Computed properties of LaCe2Sn3Bi6 (C2/m)

LaCe2Sn3Bi6 was derived from LaSnBi2 (P4/mmm) by replacing 66.7% of the La by Ce in an ordered pattern.

The geometry is from PBEsol (VASP, 500 eV cutoff) under symmetry constraints. Single-point runs followed with the hybrid HSE06 (our DFT code) and PBEsol+SOC (our DFT code). Values from the machine-learned potential PET-OMat-S follow a separate relaxation.

Computing times, on virtual CPUs of a shared AMD EPYC server
Method | k-points | One run
PBEsol (VASP) | 6×6×4 | not given
PBEsol+SOC (our DFT code) | 6×6×4 | 14 min on 4 CPUs
rMS-RPBEl (VASP) | 6×6×4 | not given
r2SCAN (our DFT code) | 6×6×4 | 93 s on 4 CPUs
HSE06 (our DFT code) | 6×6×4 | 16 min on 12 CPUs
PET-OMat-S | n/a | under 1 s on 1 CPU
One run is the wall time to compute the 12-atom cell from scratch, at fixed geometry with those k-points, plus any analysis of its bands, orbitals and charges, which differs between methods.

HSE06 tends to make a metal's bands too wide and its moments too large, so a GGA is often nearer to measurement. The density of states is a broadened average over interpolated bands, and can be 20% or more from the value at the Fermi level itself.

{"space_group": "C2/m (No. 12)", "abc_angstrom": [11.606, 6.956, 8.319], "angles": [90, 92.85, 90], "sites": [["Sn", "2c", 0, 0, 0.5], ["Sn", "4i", 0.6673, 0, 0.1645], ["Ce", "4i", 0.1645, 0, 0.1744], ["La", "2d", 0, 0.5, 0.5], ["Bi", "8j", 0.4141, 0.2518, 0.1627], ["Bi", "4f", 0.25, 0.25, 0.5]]}

Property | Method and value
Formation energy (eV/atom) | PBEsol gives −0.538, PET-OMat-S gives −0.490
Volume per atom (Å³) | PBEsol gives 27.95, PET-OMat-S gives 29.52
Bulk modulus (GPa) | PET-OMat-S gives 53
Density of states within 0.4 eV of E_F (states/eV per atom) | HSE06 gives 0.70, PBEsol+SOC gives 1.44
Shear modulus (GPa) | PET-OMat-S gives 16
Debye temperature from elasticity (K) | PET-OMat-S gives 139

It has no band gap in PBEsol, and the states at the Fermi level are mainly Ce f. It has none in HSE06 either.

At 0 K, PBEsol in our DFT code finds no imaginary vibration at the zone centre.